Zr3FeCu (Fmmm)

The starting structure is a calculated one from the Alexandria database (agm005854426).

r2SCAN: meta-GGA DFT (VASP), gave the structure
PBEsol: plane-wave DFT (VASP), relaxed for itself
PET-OMat-S: machine-learned potential, relaxed for itself
SOGGA: plane-wave DFT (VASP), at the r2SCAN geometry

Computing times, on virtual CPUs of a shared Intel Xeon server
Method | k-points | One run
r2SCAN (VASP) | 7×7×7 | not given
r2SCAN (GPAW) | 7×7×7 | 21 min on 8 CPUs
PBEsol (VASP) | 7×7×7 | not given
SOGGA (VASP) | 7×7×7 | not given
PET-OMat-S | n/a | under 1 s on 1 CPU
One run is the wall time to compute the 10-atom cell from scratch, at fixed geometry with those k-points, plus any analysis of its bands, orbitals and charges, which differs between methods.

The properties listed below are for a state with no moment on Fe. SOGGA is a GGA for solids, which keeps the gradient expansion to second order. The density of states is a broadened average over interpolated bands, and can be 20% or more from the value at the Fermi level itself.

Property | Method and value
Formation energy (eV/atom) | r2SCAN gives −0.004, PBEsol gives −0.124, PET-OMat-S gives −0.116
Volume per atom (Å³) | r2SCAN gives 18.42, PBEsol gives 17.90, PET-OMat-S gives 18.72
Bulk modulus (GPa) | PET-OMat-S gives 101
Density of states at E_F (states/eV per atom) | r2SCAN gives 0.92, PBEsol gives 1.02, SOGGA gives 1.02

It has no band gap in r2SCAN, and the states at the Fermi level are mainly Zr d and Fe d.

At 0 K, PET-OMat-S finds no imaginary vibration in a supercell of 80 atoms.

The crystal is orthorhombic (Fmmm). Its primitive cell in POSCAR format:
Zr3FeCu
1.0
4.4555 -2.8485 -0.1171
4.4555 2.8485 -0.1171
-4.2648 0 7.3705
Fe Cu Zr
2 2 6
Direct
0.75 0.25 0
0.25 0.75 0
0.7018 0.2982 0.5
0.2982 0.7018 0.5
0.0668 0.0668 0.2795
0.9332 0.9332 0.7205
0.2873 0.2873 0.7205
0.7127 0.7127 0.2795
0.305 0.305 0.11
0.695 0.695 0.89